Relaxed structures: MgZn7O8

Biaxial strain was applied to MgZn7O8 in the (0001) plane. Positive strain is tensile. The atoms and the rest of the lattice relaxed, so that the only stress is the imposed one.

MgZn7O8 (P3m1), -1% biaxial strain in the (0001) plane, relaxed in PBEsol (VASP):
{"group": "P3m1", "cell": {"a": 3.212, "c": 21.03}, "sites": [["Mg", "1b", "1/3", "2/3", 0.7492], ["O", "1b", "1/3", "2/3", 0.0943], ["O", "1b", "1/3", "2/3", 0.3447], ["O", "1b", "1/3", "2/3", 0.5951], ["O", "1b", "1/3", "2/3", 0.8431], ["O", "1c", "2/3", "1/3", 0.2195], ["O", "1c", "2/3", "1/3", 0.4699], ["O", "1c", "2/3", "1/3", 0.7202], ["O", "1c", "2/3", "1/3", 0.9691], ["Zn", "1b", "1/3", "2/3", 0.0003], ["Zn", "1b", "1/3", "2/3", 0.2508], ["Zn", "1b", "1/3", "2/3", 0.5011], ["Zn", "1c", "2/3", "1/3", 0.1256], ["Zn", "1c", "2/3", "1/3", 0.376], ["Zn", "1c", "2/3", "1/3", 0.6265], ["Zn", "1c", "2/3", "1/3", 0.8752]]}

MgZn7O8 (P3m1), -2% biaxial strain in the (0001) plane, relaxed in PBEsol (VASP):
{"group": "P3m1", "cell": {"a": 3.179, "c": 21.236}, "sites": [["Mg", "1b", "1/3", "2/3", 0.7497], ["O", "1b", "1/3", "2/3", 0.0936], ["O", "1b", "1/3", "2/3", 0.3441], ["O", "1b", "1/3", "2/3", 0.5944], ["O", "1b", "1/3", "2/3", 0.8425], ["O", "1c", "2/3", "1/3", 0.2188], ["O", "1c", "2/3", "1/3", 0.4693], ["O", "1c", "2/3", "1/3", 0.7196], ["O", "1c", "2/3", "1/3", 0.9684], ["Zn", "1b", "1/3", "2/3", 0.001], ["Zn", "1b", "1/3", "2/3", 0.2514], ["Zn", "1b", "1/3", "2/3", 0.5018], ["Zn", "1c", "2/3", "1/3", 0.1262], ["Zn", "1c", "2/3", "1/3", 0.3766], ["Zn", "1c", "2/3", "1/3", 0.6272], ["Zn", "1c", "2/3", "1/3", 0.8759]]}

MgZn7O8 (P3m1), -3% biaxial strain in the (0001) plane, relaxed in PBEsol (VASP):
{"group": "P3m1", "cell": {"a": 3.147, "c": 21.434}, "sites": [["Mg", "1b", "1/3", "2/3", 0.7503], ["O", "1b", "1/3", "2/3", 0.093], ["O", "1b", "1/3", "2/3", 0.3434], ["O", "1b", "1/3", "2/3", 0.5939], ["O", "1b", "1/3", "2/3", 0.8418], ["O", "1c", "2/3", "1/3", 0.2182], ["O", "1c", "2/3", "1/3", 0.4686], ["O", "1c", "2/3", "1/3", 0.7191], ["O", "1c", "2/3", "1/3", 0.9678], ["Zn", "1b", "1/3", "2/3", 0.0016], ["Zn", "1b", "1/3", "2/3", 0.252], ["Zn", "1b", "1/3", "2/3", 0.5025], ["Zn", "1c", "2/3", "1/3", 0.1268], ["Zn", "1c", "2/3", "1/3", 0.3772], ["Zn", "1c", "2/3", "1/3", 0.6279], ["Zn", "1c", "2/3", "1/3", 0.8765]]}

MgZn7O8 (P3m1), -3% biaxial strain in the (0001) plane, other dimensions held, relaxed in PBEsol (VASP):
{"group": "P3m1", "cell": {"a": 3.147, "c": 20.817}, "sites": [["Mg", "1b", "1/3", "2/3", 0.7496], ["O", "1b", "1/3", "2/3", 0.0937], ["O", "1b", "1/3", "2/3", 0.3443], ["O", "1b", "1/3", "2/3", 0.5948], ["O", "1b", "1/3", "2/3", 0.8425], ["O", "1c", "2/3", "1/3", 0.219], ["O", "1c", "2/3", "1/3", 0.4696], ["O", "1c", "2/3", "1/3", 0.7201], ["O", "1c", "2/3", "1/3", 0.9685], ["Zn", "1b", "1/3", "2/3", 0.0006], ["Zn", "1b", "1/3", "2/3", 0.2512], ["Zn", "1b", "1/3", "2/3", 0.5017], ["Zn", "1c", "2/3", "1/3", 0.1259], ["Zn", "1c", "2/3", "1/3", 0.3765], ["Zn", "1c", "2/3", "1/3", 0.6272], ["Zn", "1c", "2/3", "1/3", 0.8754]]}
